Relaxed structures: Ti

In pure Ti, every Ti atom was replaced by Mo or W. Each began in the structure of Ti, and the atoms and the lattice relaxed within its symmetry.

Ti (Ibam), relaxed in r2SCAN:
{"group": "Ibam", "cell": {"a": 4.994, "b": 7.467, "c": 5.565}, "sites": [["Ti", "4a", 0, 0, 0.25], ["Ti", "8j", 0.0871, 0.3229, 0]]}

Ti (Ibam), relaxed in PBEsol:
{"group": "Ibam", "cell": {"a": 4.943, "b": 7.344, "c": 5.529}, "sites": [["Ti", "4a", 0, 0, 0.25], ["Ti", "8j", 0.0856, 0.3232, 0]]}

Ti (Ibam), relaxed in HSE06:
{"group": "Ibam", "cell": {"a": 4.956, "b": 7.579, "c": 5.517}, "sites": [["Ti", "4a", 0, 0, 0.25], ["Ti", "8j", 0.0852, 0.3226, 0]]}

Mo (Ibam), unstable to distortion according to a learned potential, relaxed in r2SCAN:
{"group": "Ibam", "cell": {"a": 4.653, "b": 8.069, "c": 5.089}, "sites": [["Mo", "4a", 0, 0, 0.25], ["Mo", "8j", 0.0368, 0.3345, 0]]}

Mo (Ibam), unstable to distortion according to a learned potential, relaxed in PBEsol:
{"group": "Ibam", "cell": {"a": 4.622, "b": 8.002, "c": 5.066}, "sites": [["Mo", "4a", 0, 0, 0.25], ["Mo", "8j", 0.0356, 0.3343, 0]]}

Mo (Ibam), unstable to distortion according to a learned potential, relaxed in HSE06:
{"group": "Ibam", "cell": {"a": 4.622, "b": 8.052, "c": 5.057}, "sites": [["Mo", "4a", 0, 0, 0.25], ["Mo", "8j", 0.0382, 0.3351, 0]]}

W (Ibam), unstable to distortion according to a learned potential, relaxed in r2SCAN:
{"group": "Ibam", "cell": {"a": 4.601, "b": 8.179, "c": 5.196}, "sites": [["W", "4a", 0, 0, 0.25], ["W", "8j", 0.0376, 0.3349, 0]]}

W (Ibam), unstable to distortion according to a learned potential, relaxed in PBEsol:
{"group": "Ibam", "cell": {"a": 4.613, "b": 8.08, "c": 5.172}, "sites": [["W", "4a", 0, 0, 0.25], ["W", "8j", 0.0351, 0.3347, 0]]}

W (Ibam), unstable to distortion according to a learned potential, relaxed in HSE06:
{"group": "Ibam", "cell": {"a": 4.577, "b": 8.18, "c": 5.194}, "sites": [["W", "4a", 0, 0, 0.25], ["W", "8j", 0.0431, 0.3354, 0]]}
